Relaxed structures: GeC

Films of GeC with (10-10) faces were cut to different thicknesses. Hydrogen caps every broken bond. The in-plane lattice was held at the bulk's, and all atoms relaxed.

The (10-10) surface of GeC (P63mc), 8.4 Å film, hydrogen-capped, relaxed in PBE:
16
Lattice="3.2484 0 0 0 5.3445 0 0 0 22.5028" pbc="T T F"
H 1.624 3.143 6.505
H 1.624 0.327 6.976
C 1.624 0.685 8.016
Ge 1.624 2.667 7.987
C 0 3.346 8.904
Ge 0 5.342 8.911
C 0 0.67 10.783
Ge 0 2.675 10.782
Ge 1.624 0.003 11.721
C 1.624 3.342 11.719
C 1.624 0.674 13.599
Ge 1.624 2.67 13.592
C 0 3.357 14.487
Ge 0 5.339 14.516
H 0 2.999 15.527
H 0 0.47 15.998

The (10-10) surface of GeC (P63mc), 11.3 Å film, hydrogen-capped, relaxed in PBE:
20
Lattice="3.2484 0 0 0 5.3445 0 0 0 25.316" pbc="T T F"
H 1.624 3.142 6.506
H 1.624 0.326 6.975
C 1.624 0.684 8.015
Ge 1.624 2.666 7.987
C 0 3.346 8.905
Ge 0 5.341 8.911
C 0 0.669 10.783
Ge 0 2.674 10.783
Ge 1.624 0.003 11.722
C 1.624 3.343 11.719
C 1.624 0.671 13.597
Ge 1.624 2.675 13.594
Ge 0 0.001 14.533
C 0 3.341 14.533
C 0 0.673 16.411
Ge 0 2.669 16.405
C 1.624 3.356 17.301
Ge 1.624 5.338 17.329
H 1.624 2.998 18.341
H 1.624 0.47 18.81

The (10-10) surface of GeC (P63mc), 14.1 Å film, hydrogen-capped, relaxed in PBE:
24
Lattice="3.2484 0 0 0 5.3445 0 0 0 28.1292" pbc="T T F"
H 1.624 3.142 6.506
H 1.624 0.326 6.975
C 1.624 0.683 8.015
Ge 1.624 2.665 7.988
C 0 3.345 8.905
Ge 0 5.341 8.911
C 0 0.669 10.782
Ge 0 2.673 10.783
Ge 1.624 0.003 11.722
C 1.624 3.343 11.719
C 1.624 0.671 13.597
Ge 1.624 2.674 13.595
Ge 0 0.002 14.534
C 0 3.343 14.532
C 0 0.671 16.41
Ge 0 2.675 16.408
Ge 1.624 0.001 17.346
C 1.624 3.341 17.347
C 1.624 0.673 19.224
Ge 1.624 2.668 19.219
C 0 3.356 20.114
Ge 0 5.337 20.142
H 0 2.998 21.155
H 0 0.47 21.623

The (10-10) surface of GeC (P63mc), 16.9 Å film, hydrogen-capped, relaxed in PBE:
28
Lattice="3.2484 0 0 0 5.3445 0 0 0 30.9424" pbc="T T F"
H 1.624 3.142 6.506
H 1.624 0.326 6.975
C 1.624 0.683 8.015
Ge 1.624 2.665 7.988
C 0 3.345 8.905
Ge 0 5.34 8.911
C 0 0.668 10.782
Ge 0 2.673 10.783
Ge 1.624 0.002 11.721
C 1.624 3.343 11.719
C 1.624 0.67 13.597
Ge 1.624 2.674 13.595
Ge 0 0.002 14.534
C 0 3.343 14.533
C 0 0.671 16.41
Ge 0 2.674 16.408
Ge 1.624 0.001 17.347
C 1.624 3.343 17.346
C 1.624 0.67 19.223
Ge 1.624 2.675 19.221
Ge 0 0 20.159
C 0 3.34 20.16
C 0 0.672 22.037
Ge 0 2.668 22.032
C 1.624 3.355 22.928
Ge 1.624 5.337 22.955
H 1.624 2.998 23.968
H 1.624 0.47 24.436
